Relaxed structures: GaAlN2

Films of GaAlN2 with (11-20) faces were cut to different thicknesses. Each has the bulk's composition, and bare surfaces. Indices refer to the conventional cell of the ordered crystal (R-3m). On the cubic axes of the simpler crystal in which Al and Ga aren't told apart, (11-20) is of the type {110}. The in-plane lattice was held at the bulk's, and all atoms relaxed.

The (11-20) surface of GaAlN2 (R-3m), 4.4 Å film, relaxed in PBEsol (VASP):
12
Lattice="5.0668 0 0 -1.689 4.7772 0 0 0 15.9254" pbc="T T F"
Ga -0.845 2.389 6.498
Al 2.533 0 6.616
N 0.902 1.188 6.556
N 2.476 3.589 6.556
Ga 0 0 7.963
N 3.315 1.208 7.963
Al 1.689 2.389 7.963
N 0.063 3.569 7.963
Al 2.533 0 9.31
N 0.902 1.188 9.37
Ga -0.845 2.389 9.427
N 2.476 3.589 9.37

The (11-20) surface of GaAlN2 (R-3m), 5.9 Å film, relaxed in PBEsol (VASP):
16
Lattice="5.0668 0 0 -1.689 4.7772 0 0 0 17.3881" pbc="T T F"
N 0.899 1.188 6.545
N 2.478 3.589 6.545
Ga -0.845 2.389 6.582
Al 2.533 0 6.683
Ga 0 0 7.798
Al 1.689 2.389 7.814
N 3.325 1.21 7.915
N 0.053 3.567 7.915
N 0.897 1.178 9.473
N 2.48 3.599 9.473
Al 2.533 0 9.574
Ga -0.845 2.389 9.59
Al 1.689 2.389 10.705
Ga 0 0 10.806
N 3.323 1.201 10.843
N 0.055 3.577 10.843

The (11-20) surface of GaAlN2 (R-3m), 7.3 Å film, relaxed in PBEsol (VASP):
20
Lattice="5.0668 0 0 -1.689 4.7772 0 0 0 18.8509" pbc="T T F"
Ga -0.845 2.389 6.538
N 0.893 1.194 6.564
N 2.485 3.583 6.564
Al 2.533 0 6.654
Ga 0 0 7.869
N 3.32 1.198 7.939
Al 1.689 2.389 7.899
N 0.058 3.579 7.939
Al 2.533 0 9.425
N 0.889 1.207 9.425
Ga -0.845 2.389 9.425
N 2.489 3.57 9.425
N 3.32 1.198 10.912
N 0.058 3.579 10.912
Ga 0 0 10.982
Al 1.689 2.389 10.952
Al 2.533 0 12.197
N 0.893 1.194 12.287
Ga -0.845 2.389 12.313
N 2.485 3.583 12.287

The (11-20) surface of GaAlN2 (R-3m), 8.8 Å film, relaxed in PBEsol (VASP):
24
Lattice="5.0668 0 0 -1.689 4.7772 0 0 0 20.3136" pbc="T T F"
N 0.898 1.195 6.558
Ga -0.845 2.389 6.555
N 2.48 3.582 6.558
Al 2.533 0 6.665
Ga 0 0 7.823
N 3.326 1.202 7.926
Al 1.689 2.389 7.871
N 0.052 3.575 7.926
N 0.894 1.205 9.447
N 2.484 3.572 9.447
Al 2.533 0 9.483
Ga -0.845 2.389 9.483
Ga 0 0 10.831
Al 1.689 2.389 10.831
N 3.328 1.183 10.867
N 0.05 3.594 10.867
Al 2.533 0 12.443
N 0.897 1.187 12.388
N 2.481 3.59 12.388
Ga -0.845 2.389 12.491
Al 1.689 2.389 13.648
Ga 0 0 13.758
N 3.324 1.193 13.756
N 0.053 3.584 13.756
